Relaxed structures: Pt2GeSi

Shear strain was applied to Pt2GeSi between [100] and [001]. The strain is the decrease of the right angle between them, in hundredths of a radian. Indices refer to the conventional cell of the ordered crystal (Pmc21). Only the atoms relaxed in the strained cells.

Pt2GeSi (Pmc21), +0.75% shear strain between [100] and [001], relaxed in PBE (VASP):
{"group": "Pc", "cell": {"a": 3.687, "b": 6.098, "c": 5.75, "beta": 90.43}, "sites": [["Ge", "2a", 0.5006, 0.1611, 0.6828], ["Pt", "2a", 0.5004, 0.4537, 0.9929], ["Pt", "2a", 0.9999, 0.0688, 0.0079], ["Si", "2a", 0.9991, 0.3353, 0.3164]]}

Pt2GeSi (Pmc21), +1.5% shear strain between [100] and [001], relaxed in PBE (VASP):
{"group": "Pc", "cell": {"a": 3.687, "b": 6.098, "c": 5.75, "beta": 90.86}, "sites": [["Ge", "2a", 0.5011, 0.1611, 0.6827], ["Pt", "2a", 0.5008, 0.4537, 0.9928], ["Pt", "2a", 0.9999, 0.0688, 0.008], ["Si", "2a", 0.9981, 0.3353, 0.3165]]}

Pt2GeSi (Pmc21), +2.25% shear strain between [100] and [001], relaxed in PBE (VASP):
{"group": "Pc", "cell": {"a": 3.687, "b": 6.098, "c": 5.75, "beta": 91.29}, "sites": [["Ge", "2a", 0.5018, 0.1611, 0.6826], ["Pt", "2a", 0.5012, 0.4536, 0.9927], ["Pt", "2a", 0.9998, 0.0689, 0.0081], ["Si", "2a", 0.9972, 0.3352, 0.3166]]}
